Computed properties of SrPtGa (P63/mmc)

The starting structure is a calculated one from the Alexandria database (agm002337977).

The geometry is from r2SCAN (our DFT code, 500 eV cutoff) under symmetry constraints. Values from PBEsol (our DFT code) follow a separate relaxation.

Computing times, on virtual CPUs of a shared AMD EPYC server
Method | k-points | One run
r2SCAN (our DFT code) | 10×10×4 | 40 s on 1 CPU
PBEsol (our DFT code) | 10×10×4 | 25 s on 1 CPU
MS2 (GPAW) | 10×10×4 | not given
HSE06 (our DFT code) | 8×8×3 | 35 s on 4 CPUs
One run is the wall time to compute the 6-atom cell from scratch, at fixed geometry with those k-points, plus any analysis of its bands, orbitals and charges, which differs between methods.

The plasma energy is the unscreened one, from the bands' slopes on the Fermi surface, which was sampled on a fine grid of its own, and not on the k-mesh. It is not the plasmon's energy, which is shifted by transitions between bands. Among metals that have been measured, Drude fits to optical data mostly come within 10% of such values for simple and noble metals. They are up to about 40% lower for transition metals and their compounds, and lower still for strongly correlated ones. The mean over directions is a root mean square. Spin-orbit coupling can matter with Pt: in tests on metals with 5d elements, it lowered the plasma energy by 5% typically and 17% at most. The resistivity is only the part that phonons cause in a perfect, ordered crystal, by the Boltzmann equation with harmonic phonons and no thermal expansion. In tests, half of 74 compounds measured 1.1 to 2 times r2SCAN's value, or 1.2 to 2.1 times PBEsol's, in part from their defects. A quarter measured more, carbides often several times as much, and a few about a third less than was computed. Spin-orbit coupling is left out, and can matter with Pt: in tests with Ta, W, Re, Ir and Pt, leaving it out put the resistivity 4 to 36% low. The mean over directions is the inverse of the mean conductivity, and is near a polycrystal's value.

Property | Method and value
Formation energy (eV/atom) | r2SCAN gives −0.902, PBEsol gives −0.787
Volume per atom (Å³) | r2SCAN gives 24.15, PBEsol gives 23.31
Resistivity from phonons at 300 K (mean over directions), in μΩ cm | r2SCAN gives 20.8, PBEsol gives 18.6
Drude plasma energy (mean over directions), in eV | r2SCAN gives 5.45, PBEsol gives 5.39

It has no band gap in r2SCAN. It has none in HSE06 either. VdW-DF2 in the program VASP disagrees on the volume per atom, giving 26.35 Å³.

At 0 K, r2SCAN finds no imaginary vibration in a supercell of 192 atoms.

data_SrPtGa
_symmetry_space_group_name_H-M 'P63/mmc'
_symmetry_Int_Tables_number 194
_cell_length_a 4.32
_cell_length_b 4.32
_cell_length_c 8.964
_cell_angle_alpha 90
_cell_angle_beta 90
_cell_angle_gamma 120
loop_
_atom_site_label
_atom_site_fract_x
_atom_site_fract_y
_atom_site_fract_z
Ga1 0.6667 0.3333 0.25
Sr1 0 0 0
Pt1 0.3333 0.6667 0.25